Relaxed structures: TiSi

In TiSi, every Ti atom was replaced by Hf or Ta. Each began in the structure of TiSi, and the atoms and the lattice relaxed within its symmetry.

HfSi (Cmmm), unstable to distortion according to a learned potential, relaxed in PBEsol (VASP):
{"group": "Cmmm", "cell": {"a": 3.857, "b": 4.586, "c": 3.83}, "sites": [["Hf", "2b", 0, 0.5, 0], ["Si", "2d", 0, 0, 0.5]]}

HfSi (Cmmm), unstable to distortion according to a learned potential, relaxed in PW91 (GPAW):
{"group": "Cmmm", "cell": {"a": 3.897, "b": 4.831, "c": 3.793}, "sites": [["Hf", "2b", 0, 0.5, 0], ["Si", "2d", 0, 0, 0.5]]}

HfSi (Cmmm), unstable to distortion according to a learned potential, relaxed in PBE (SIESTA):
{"group": "Cmmm", "cell": {"a": 3.901, "b": 4.809, "c": 3.798}, "sites": [["Hf", "2b", 0, 0.5, 0], ["Si", "2d", 0, 0, 0.5]]}

TaSi (Cmmm), unstable to distortion according to a learned potential, relaxed in PBEsol (VASP):
{"group": "Cmmm", "cell": {"a": 3.535, "b": 4.641, "c": 3.754}, "sites": [["Si", "2d", 0, 0, 0.5], ["Ta", "2b", 0, 0.5, 0]]}

TaSi (Cmmm), unstable to distortion according to a learned potential, relaxed in PW91 (GPAW):
{"group": "Cmmm", "cell": {"a": 3.57, "b": 4.718, "c": 3.776}, "sites": [["Si", "2d", 0, 0, 0.5], ["Ta", "2b", 0, 0.5, 0]]}

HfSi (Cmmm), held on the lattice of TiSi, relaxed in PBEsol (VASP):
{"group": "Cmmm", "cell": {"a": 3.621, "b": 4.108, "c": 3.791}, "sites": [["Hf", "2b", 0, 0.5, 0], ["Si", "2d", 0, 0, 0.5]]}

HfSi (Cmmm), held on the lattice of TiSi, relaxed in PW91 (GPAW):
{"group": "Cmmm", "cell": {"a": 3.647, "b": 4.217, "c": 3.81}, "sites": [["Hf", "2b", 0, 0.5, 0], ["Si", "2d", 0, 0, 0.5]]}
